Pd2AuCuSn4 (P312)

Pd2AuCuSn4 was modelled from Pd2AuCuSn4 (P-3m1; itself made from PdAuSn2 by substitution) by rearranging the Cu and Au atoms into a pattern of space group P312.

r2SCAN: meta-GGA DFT (our DFT code), gave the structure
HSE06: hybrid DFT (our DFT code), at the r2SCAN geometry
PBEsol: plane-wave DFT (our DFT code), relaxed for itself

Computing times, on virtual CPUs of a shared AMD EPYC server
Method | k-points | One run
r2SCAN (our DFT code) | 5×5×3 | 1.9 min on 2 CPUs
r2SCAN (VASP) | 5×5×3 | not given
PBEsol (our DFT code) | 5×5×3 | 90 s on 2 CPUs
r2SCAN+SOC (our DFT code) | 5×5×3 | 79 s on 8 CPUs
HSE06 (our DFT code) | 5×5×3 | 2.3 min on 16 CPUs
One run is the wall time to compute the 24-atom cell from scratch, at fixed geometry with those k-points, plus any analysis of its bands, orbitals and charges, which differs between methods.

HSE06 tends to make a metal's bands too wide and its moments too large, so a GGA is often nearer to measurement. The density of states is a broadened average over interpolated bands, and can be 20% or more from the value at the Fermi level itself.

{"space_group": "P312 (No. 149)", "abc_angstrom": [7.176, 7.176, 10.967], "angles": [90, 90, 120], "sites": [["Cu", "1a", 0, 0, 0], ["Cu", "1e", 0.6667, 0.3333, 0], ["Au", "1c", 0.3333, 0.6667, 0], ["Pd", "2g", 0, 0, 0.248], ["Pd", "2i", 0.6667, 0.3333, 0.2434], ["Pd", "2h", 0.3333, 0.6667, 0.2493], ["Sn", "6l", 0.3324, 0.3234, 0.1223], ["Sn", "6l", 0.3264, 0.0007, 0.3689], ["Cu", "1b", 0, 0, 0.5], ["Au", "1f", 0.6667, 0.3333, 0.5], ["Au", "1d", 0.3333, 0.6667, 0.5]]}

Method | Formation energy (eV/atom) | Volume per atom (Å³) | Density of states within 0.4 eV of E_F (states/eV per atom)
r2SCAN | −0.281 | 20.38 | 0.35
HSE06 | n/a | n/a | 0.29
PBEsol | −0.345 | 20.00 | 0.38

It has no band gap in r2SCAN. It has none in HSE06 either.

At 0 K, PBEsol finds no imaginary vibration at the zone centre. In r2SCAN another ordering, of space group P-3m1, lies 12 meV/atom lower.